Relaxed structures: Ag3Cu2

In Ag3Cu2, one Ag atom in 24 (next to 12 Ag) was replaced by Zn, Pd or Cd. All runs used one cell of 40 atoms, in which the atoms and the lattice relaxed.

Ag3Cu2 (P4/mmm), relaxed in PBEsol:
{"group": "P4/mmm", "cell": {"a": 2.812, "c": 18.389}, "sites": [["Ag", "2g", 0, 0, 0.2101], ["Ag", "2h", 0.5, 0.5, 0.0968], ["Ag", "2h", 0.5, 0.5, 0.3235], ["Cu", "1a", 0, 0, 0], ["Cu", "1d", 0.5, 0.5, 0.5], ["Cu", "2g", 0, 0, 0.421]]}

Ag3Cu2 (P4/mmm), relaxed in r2SCAN+rVV10:
{"group": "P4/mmm", "cell": {"a": 2.845, "c": 18.143}, "sites": [["Ag", "2g", 0, 0, 0.211], ["Ag", "2h", 0.5, 0.5, 0.0968], ["Ag", "2h", 0.5, 0.5, 0.3254], ["Cu", "1a", 0, 0, 0], ["Cu", "1d", 0.5, 0.5, 0.5], ["Cu", "2g", 0, 0, 0.4227]]}

Zn substituting for Ag (next to 12 Ag) in Ag3Cu2 (P4/mmm), 1 in 24, relaxed in r2SCAN:
{"group": "I4mm", "cell": {"a": 5.671, "c": 37.01}, "sites": [["Ag", "2a", 0, 0, 0.3946], ["Ag", "2a", 0, 0, 0.6055], ["Ag", "2a", 0, 0, 0.8947], ["Ag", "4b", 0, 0.5, 0.1055], ["Ag", "4b", 0, 0.5, 0.3947], ["Ag", "8c", 0.2481, 0.2481, 0.1618], ["Ag", "8c", 0.2482, 0.2482, 0.0492], ["Ag", "8c", 0.2497, 0.2497, 0.452], ["Ag", "8c", 0.2499, 0.2499, 0.3374], ["Cu", "2a", 0, 0, 0.0002], ["Cu", "2a", 0, 0, 0.2113], ["Cu", "2a", 0, 0, 0.2883], ["Cu", "2a", 0, 0, 0.5008], ["Cu", "2a", 0, 0, 0.7102], ["Cu", "2a", 0, 0, 0.7888], ["Cu", "4b", 0, 0.5, 0.0006], ["Cu", "4b", 0, 0.5, 0.2107], ["Cu", "4b", 0, 0.5, 0.2886], ["Cu", "8c", 0.2485, 0.2485, 0.7496], ["Zn", "2a", 0, 0, 0.1055]]}

Zn substituting for Ag (next to 12 Ag) in Ag3Cu2 (P4/mmm), 1 in 24, relaxed in PBEsol:
{"group": "I4mm", "cell": {"a": 5.618, "c": 36.698}, "sites": [["Ag", "2a", 0, 0, 0.3949], ["Ag", "2a", 0, 0, 0.6051], ["Ag", "2a", 0, 0, 0.8951], ["Ag", "4b", 0, 0.5, 0.1051], ["Ag", "4b", 0, 0.5, 0.3951], ["Ag", "8c", 0.2482, 0.2482, 0.1611], ["Ag", "8c", 0.2483, 0.2483, 0.0491], ["Ag", "8c", 0.2497, 0.2497, 0.4518], ["Ag", "8c", 0.2499, 0.2499, 0.3382], ["Cu", "2a", 0, 0, 0.0001], ["Cu", "2a", 0, 0, 0.2106], ["Cu", "2a", 0, 0, 0.2891], ["Cu", "2a", 0, 0, 0.5007], ["Cu", "2a", 0, 0, 0.7097], ["Cu", "2a", 0, 0, 0.7896], ["Cu", "4b", 0, 0.5, 0.0005], ["Cu", "4b", 0, 0.5, 0.21], ["Cu", "4b", 0, 0.5, 0.2894], ["Cu", "8c", 0.2486, 0.2486, 0.7497], ["Zn", "2a", 0, 0, 0.1052]]}

Zn substituting for Ag (next to 12 Ag) in Ag3Cu2 (P4/mmm), 1 in 24, relaxed in r2SCAN+rVV10:
{"group": "I4mm", "cell": {"a": 5.638, "c": 36.787}, "sites": [["Ag", "2a", 0, 0, 0.3947], ["Ag", "2a", 0, 0, 0.6054], ["Ag", "2a", 0, 0, 0.8948], ["Ag", "4b", 0, 0.5, 0.1053], ["Ag", "4b", 0, 0.5, 0.3948], ["Ag", "8c", 0.2481, 0.2481, 0.1616], ["Ag", "8c", 0.2482, 0.2482, 0.0492], ["Ag", "8c", 0.2497, 0.2497, 0.4519], ["Ag", "8c", 0.2499, 0.2499, 0.3377], ["Cu", "2a", 0, 0, 0.0001], ["Cu", "2a", 0, 0, 0.2111], ["Cu", "2a", 0, 0, 0.2885], ["Cu", "2a", 0, 0, 0.5008], ["Cu", "2a", 0, 0, 0.71], ["Cu", "2a", 0, 0, 0.7891], ["Cu", "4b", 0, 0.5, 0.0006], ["Cu", "4b", 0, 0.5, 0.2105], ["Cu", "4b", 0, 0.5, 0.2888], ["Cu", "8c", 0.2486, 0.2486, 0.7496], ["Zn", "2a", 0, 0, 0.1054]]}

Pd substituting for Ag (next to 12 Ag) in Ag3Cu2 (P4/mmm), 1 in 24, relaxed in r2SCAN:
{"group": "I4mm", "cell": {"a": 5.723, "c": 36.38}, "sites": [["Ag", "2a", 0, 0, 0.3946], ["Ag", "2a", 0, 0, 0.6057], ["Ag", "2a", 0, 0, 0.8945], ["Ag", "4b", 0, 0.5, 0.1056], ["Ag", "4b", 0, 0.5, 0.3945], ["Ag", "8c", 0.2487, 0.2487, 0.1623], ["Ag", "8c", 0.2488, 0.2488, 0.049], ["Ag", "8c", 0.2498, 0.2498, 0.337], ["Ag", "8c", 0.2498, 0.2498, 0.452], ["Cu", "2a", 0, 0, 0.0003], ["Cu", "2a", 0, 0, 0.2114], ["Cu", "2a", 0, 0, 0.2881], ["Cu", "2a", 0, 0, 0.5008], ["Cu", "2a", 0, 0, 0.7107], ["Cu", "2a", 0, 0, 0.7884], ["Cu", "4b", 0, 0.5, 0.0005], ["Cu", "4b", 0, 0.5, 0.2112], ["Cu", "4b", 0, 0.5, 0.2882], ["Cu", "8c", 0.2492, 0.2492, 0.7496], ["Pd", "2a", 0, 0, 0.1056]]}

Pd substituting for Ag (next to 12 Ag) in Ag3Cu2 (P4/mmm), 1 in 24, relaxed in PBEsol:
{"group": "I4mm", "cell": {"a": 5.658, "c": 36.195}, "sites": [["Ag", "2a", 0, 0, 0.395], ["Ag", "2a", 0, 0, 0.6052], ["Ag", "2a", 0, 0, 0.895], ["Ag", "4b", 0, 0.5, 0.1052], ["Ag", "4b", 0, 0.5, 0.395], ["Ag", "8c", 0.2488, 0.2488, 0.1615], ["Ag", "8c", 0.2489, 0.2489, 0.049], ["Ag", "8c", 0.2498, 0.2498, 0.3379], ["Ag", "8c", 0.2498, 0.2498, 0.4519], ["Cu", "2a", 0, 0, 0.0003], ["Cu", "2a", 0, 0, 0.2105], ["Cu", "2a", 0, 0, 0.2889], ["Cu", "2a", 0, 0, 0.5007], ["Cu", "2a", 0, 0, 0.7099], ["Cu", "2a", 0, 0, 0.7893], ["Cu", "4b", 0, 0.5, 0.0004], ["Cu", "4b", 0, 0.5, 0.2103], ["Cu", "4b", 0, 0.5, 0.289], ["Cu", "8c", 0.2492, 0.2492, 0.7497], ["Pd", "2a", 0, 0, 0.1052]]}

Pd substituting for Ag (next to 12 Ag) in Ag3Cu2 (P4/mmm), 1 in 24, relaxed in r2SCAN+rVV10:
{"group": "I4mm", "cell": {"a": 5.687, "c": 36.183}, "sites": [["Ag", "2a", 0, 0, 0.3947], ["Ag", "2a", 0, 0, 0.6055], ["Ag", "2a", 0, 0, 0.8947], ["Ag", "4b", 0, 0.5, 0.1055], ["Ag", "4b", 0, 0.5, 0.3946], ["Ag", "8c", 0.2488, 0.2488, 0.1621], ["Ag", "8c", 0.2489, 0.2489, 0.049], ["Ag", "8c", 0.2498, 0.2498, 0.3373], ["Ag", "8c", 0.2498, 0.2498, 0.452], ["Cu", "2a", 0, 0, 0.0003], ["Cu", "2a", 0, 0, 0.2111], ["Cu", "2a", 0, 0, 0.2883], ["Cu", "2a", 0, 0, 0.5007], ["Cu", "2a", 0, 0, 0.7105], ["Cu", "2a", 0, 0, 0.7887], ["Cu", "4b", 0, 0.5, 0.0005], ["Cu", "4b", 0, 0.5, 0.2109], ["Cu", "4b", 0, 0.5, 0.2884], ["Cu", "8c", 0.2492, 0.2492, 0.7497], ["Pd", "2a", 0, 0, 0.1055]]}

Cd substituting for Ag (next to 12 Ag) in Ag3Cu2 (P4/mmm), 1 in 24, relaxed in r2SCAN:
{"group": "I4mm", "cell": {"a": 5.697, "c": 37.017}, "sites": [["Ag", "2a", 0, 0, 0.3943], ["Ag", "2a", 0, 0, 0.6055], ["Ag", "2a", 0, 0, 0.8943], ["Ag", "4b", 0, 0.5, 0.1055], ["Ag", "4b", 0, 0.5, 0.3943], ["Ag", "8c", 0.2493, 0.2493, 0.6634], ["Ag", "8c", 0.2493, 0.2493, 0.5477], ["Ag", "8c", 0.2499, 0.2499, 0.9512], ["Ag", "8c", 0.2499, 0.2499, 0.8373], ["Cd", "2a", 0, 0, 0.1056], ["Cu", "2a", 0, 0, 0.2119], ["Cu", "2a", 0, 0, 0.2889], ["Cu", "2a", 0, 0, 0.4993], ["Cu", "2a", 0, 0, 0.712], ["Cu", "2a", 0, 0, 0.7889], ["Cu", "2a", 0, 0, 0.9994], ["Cu", "4b", 0, 0.5, 0.2119], ["Cu", "4b", 0, 0.5, 0.2889], ["Cu", "4b", 0, 0.5, 0.4995], ["Cu", "8c", 0.25, 0.25, 0.2504]]}

Cd substituting for Ag (next to 12 Ag) in Ag3Cu2 (P4/mmm), 1 in 24, relaxed in PBEsol:
{"group": "I4mm", "cell": {"a": 5.64, "c": 36.738}, "sites": [["Ag", "2a", 0, 0, 0.3946], ["Ag", "2a", 0, 0, 0.6051], ["Ag", "2a", 0, 0, 0.8947], ["Ag", "4b", 0, 0.5, 0.1051], ["Ag", "4b", 0, 0.5, 0.3947], ["Ag", "8c", 0.2492, 0.2492, 0.6625], ["Ag", "8c", 0.2493, 0.2493, 0.5477], ["Ag", "8c", 0.2499, 0.2499, 0.9511], ["Ag", "8c", 0.2499, 0.2499, 0.8382], ["Cd", "2a", 0, 0, 0.1052], ["Cu", "2a", 0, 0, 0.2111], ["Cu", "2a", 0, 0, 0.2897], ["Cu", "2a", 0, 0, 0.4993], ["Cu", "2a", 0, 0, 0.7113], ["Cu", "2a", 0, 0, 0.7896], ["Cu", "2a", 0, 0, 0.9994], ["Cu", "4b", 0, 0.5, 0.2111], ["Cu", "4b", 0, 0.5, 0.2897], ["Cu", "4b", 0, 0.5, 0.4994], ["Cu", "8c", 0.2499, 0.2499, 0.2504]]}

Cd substituting for Ag (next to 12 Ag) in Ag3Cu2 (P4/mmm), 1 in 24, relaxed in r2SCAN+rVV10:
{"group": "I4mm", "cell": {"a": 5.663, "c": 36.801}, "sites": [["Ag", "2a", 0, 0, 0.3944], ["Ag", "2a", 0, 0, 0.6054], ["Ag", "2a", 0, 0, 0.8944], ["Ag", "4b", 0, 0.5, 0.1054], ["Ag", "4b", 0, 0.5, 0.3944], ["Ag", "8c", 0.2493, 0.2493, 0.6631], ["Ag", "8c", 0.2493, 0.2493, 0.5477], ["Ag", "8c", 0.2499, 0.2499, 0.9512], ["Ag", "8c", 0.2499, 0.2499, 0.8376], ["Cd", "2a", 0, 0, 0.1054], ["Cu", "2a", 0, 0, 0.2117], ["Cu", "2a", 0, 0, 0.2891], ["Cu", "2a", 0, 0, 0.4993], ["Cu", "2a", 0, 0, 0.7118], ["Cu", "2a", 0, 0, 0.7891], ["Cu", "2a", 0, 0, 0.9995], ["Cu", "4b", 0, 0.5, 0.2117], ["Cu", "4b", 0, 0.5, 0.2891], ["Cu", "4b", 0, 0.5, 0.4995], ["Cu", "8c", 0.25, 0.25, 0.2504]]}
